Relaxed structures: Ga2BiSe4

One point defect at a time was put into Ga2BiSe4: Se-on-Bi antisite; Cu interstitial. The perfect cell has 28 atoms. Its lattice was held, and the atoms relaxed.

Ga2BiSe4 (P4/nnc), relaxed in r2SCAN (VASP):
{"group": "P4/nnc", "origin": 2, "cell": {"a": 7.877, "c": 12.641}, "sites": [["Bi", "4e", 0.25, 0.25, 0.1251], ["Ga", "4c", 0.25, 0.75, 0.25], ["Ga", "4d", 0.25, 0.75, 0], ["Se", "16k", 0.0814, 0.5879, 0.3746]]}

Ga2BiSe4 (P4/nnc), relaxed in PBEsol (GPAW):
{"group": "P4/nnc", "origin": 2, "cell": {"a": 7.715, "c": 12.539}, "sites": [["Bi", "4e", 0.25, 0.25, 0.1243], ["Ga", "4c", 0.25, 0.75, 0.25], ["Ga", "4d", 0.25, 0.75, 0], ["Se", "16k", 0.0708, 0.5871, 0.3746]]}

Ga2BiSe4 (P4/nnc), relaxed in LDA (CP2K):
{"group": "P4/nnc", "origin": 2, "cell": {"a": 7.624, "c": 12.433}, "sites": [["Bi", "4e", 0.25, 0.25, 0.1245], ["Ga", "4c", 0.25, 0.75, 0.25], ["Ga", "4d", 0.25, 0.75, 0], ["Se", "16k", 0.0686, 0.5889, 0.3746]]}

A neutral Cu interstitial in Ga2BiSe4 (P4/nnc), 28-atom cell, relaxed in r2SCAN (VASP):
{"group": "P4", "cell": {"a": 7.877, "c": 12.641}, "sites": [["Bi", "1a", 0, 0, 0.1165], ["Bi", "1a", 0, 0, 0.8699], ["Bi", "1b", 0.5, 0.5, 0.3636], ["Bi", "1b", 0.5, 0.5, 0.6289], ["Cu", "1b", 0.5, 0.5, 0.1498], ["Ga", "2c", 0, 0.5, 0.2479], ["Ga", "2c", 0, 0.5, 0.4969], ["Ga", "2c", 0, 0.5, 0.7463], ["Ga", "2c", 0, 0.5, 0.9958], ["Se", "4d", 0.1607, 0.67, 0.3713], ["Se", "4d", 0.1628, 0.3322, 0.6218], ["Se", "4d", 0.1686, 0.6626, 0.8726], ["Se", "4d", 0.1836, 0.3486, 0.1213]]}

A neutral Cu interstitial in Ga2BiSe4 (P4/nnc), 28-atom cell, relaxed in PBEsol (GPAW):
{"group": "P4", "cell": {"a": 7.715, "c": 12.539}, "sites": [["Bi", "1a", 0, 0, 0.1171], ["Bi", "1a", 0, 0, 0.8693], ["Bi", "1b", 0.5, 0.5, 0.3649], ["Bi", "1b", 0.5, 0.5, 0.6294], ["Cu", "1b", 0.5, 0.5, 0.1474], ["Ga", "2c", 0, 0.5, 0.2478], ["Ga", "2c", 0, 0.5, 0.497], ["Ga", "2c", 0, 0.5, 0.7464], ["Ga", "2c", 0, 0.5, 0.9957], ["Se", "4d", 0.1619, 0.6801, 0.3716], ["Se", "4d", 0.1636, 0.3214, 0.6217], ["Se", "4d", 0.1802, 0.663, 0.8723], ["Se", "4d", 0.1943, 0.3471, 0.1215]]}

A neutral Cu interstitial in Ga2BiSe4 (P4/nnc), 28-atom cell, relaxed in LDA (CP2K):
{"group": "P4", "cell": {"a": 7.624, "c": 12.433}, "sites": [["Bi", "1a", 0, 0, 0.1167], ["Bi", "1a", 0, 0, 0.8694], ["Bi", "1b", 0.5, 0.5, 0.3657], ["Bi", "1b", 0.5, 0.5, 0.6298], ["Cu", "1b", 0.5, 0.5, 0.1463], ["Ga", "2c", 0, 0.5, 0.2479], ["Ga", "2c", 0, 0.5, 0.4971], ["Ga", "2c", 0, 0.5, 0.7465], ["Ga", "2c", 0, 0.5, 0.9955], ["Se", "4d", 0.1601, 0.6822, 0.3717], ["Se", "4d", 0.1617, 0.3192, 0.6218], ["Se", "4d", 0.1825, 0.6612, 0.8722], ["Se", "4d", 0.1957, 0.3486, 0.1215]]}
